Crystal record: MgCuP (P4/nmm)

The starting structure is a calculated one from the Alexandria database (agm002160974).

Method
We optimised the atoms and lattice with plane-wave r2SCAN in VASP, keeping the symmetry. We then ran the hybrid HSE06 (VASP) on the result. For comparison we relaxed it with PBEsol (VASP).

Computing times, on virtual CPUs of a shared Intel Xeon server
Method | k-points | One run
r2SCAN (VASP) | 7×7×4 | not given
r2SCAN (GPAW) | 7×7×4 | 2.4 min on 2 CPUs
PBEsol (VASP) | 7×7×4 | not given
TPSS (VASP) | 7×7×4 | not given
TM (VASP) | 7×7×4 | not given
revPBE0 (VASP) | 4×4×2 | not given
HSE06 (VASP) | 8×8×6 | not given
One run is the wall time to compute the 6-atom cell from scratch, at fixed geometry with those k-points, plus any analysis of its bands, orbitals and charges, which differs between methods. HSE06 (VASP) takes its exact exchange from every second k-point along each axis.

The formation energy's elemental references include orthorhombic P.

Structure
The crystal is tetragonal (P4/nmm). Its primitive cell in JSON:
{"lattice_angstrom": [[3.8226, 0.0, 0.0], [0.0, 3.8226, 0.0], [0.0, 0.0, 6.1236]], "species": ["Mg", "Mg", "P", "P", "Cu", "Cu"], "fractional": [[0.5, 0.0, 0.3326], [0.0, 0.5, 0.6674], [0.5, 0.0, 0.7523], [0.0, 0.5, 0.2477], [0.0, 0.0, 0.0], [0.5, 0.5, 0.0]]}

Stability
At 0 K, r2SCAN finds no imaginary vibration at the zone centre.

Properties
Band gap (eV): r2SCAN gives 0.42, HSE06 gives 0.67, PBEsol gives 0.09
Formation energy (eV/atom): r2SCAN gives −0.492, PBEsol gives −0.453
Volume per atom (Å³): r2SCAN gives 14.91, PBEsol gives 14.79
Bulk modulus (GPa): PBEsol gives 101
Harmonic-mean electron mass (m_e): r2SCAN gives 0.466
Harmonic-mean hole mass (m_e): r2SCAN gives 0.20

In r2SCAN the gap is indirect; the valence edge is mainly P p and Cu d; the conduction edge is mainly Cu d and Mg s. revPBE0 typically makes a semiconductor's gap 0.6 eV too wide. The hybrid revPBE0 in the program VASP disagrees on the band gap, giving 1.35 eV.

Experiment
A sample of this composition has been made, with a cell that fits Pnma (Mewis, 1979).